Relaxed structures: AuInSn2

In AuInSn2, every In atom was replaced by Pd or Ag. Each began in the structure of AuInSn2, and the atoms and the lattice relaxed within its symmetry.

AuInSn2 (P-3m1), unstable to distortion according to a learned potential, relaxed in LDA (VASP):
{"group": "P-3m1", "cell": {"a": 4.431, "c": 5.863}, "sites": [["Au", "1b", 0, 0, 0.5], ["In", "1a", 0, 0, 0], ["Sn", "2d", "1/3", "2/3", 0.3006]]}

AuPdSn2 (P-3m1), relaxed in LDA (VASP):
{"group": "P-3m1", "cell": {"a": 4.116, "c": 5.578}, "sites": [["Au", "1b", 0, 0, 0.5], ["Pd", "1a", 0, 0, 0], ["Sn", "2d", "1/3", "2/3", 0.2351]]}

AuAgSn2 (P-3m1), relaxed in LDA (VASP):
{"group": "P-3m1", "cell": {"a": 4.292, "c": 5.487}, "sites": [["Ag", "1a", 0, 0, 0], ["Au", "1b", 0, 0, 0.5], ["Sn", "2d", "1/3", "2/3", 0.2595]]}

AuPdSn2 (P-3m1), held on the lattice of AuInSn2, relaxed in LDA (VASP):
{"group": "P-3m1", "cell": {"a": 4.431, "c": 5.862}, "sites": [["Au", "1b", 0, 0, 0.5], ["Pd", "1a", 0, 0, 0], ["Sn", "2d", "1/3", "2/3", 0.2287]]}
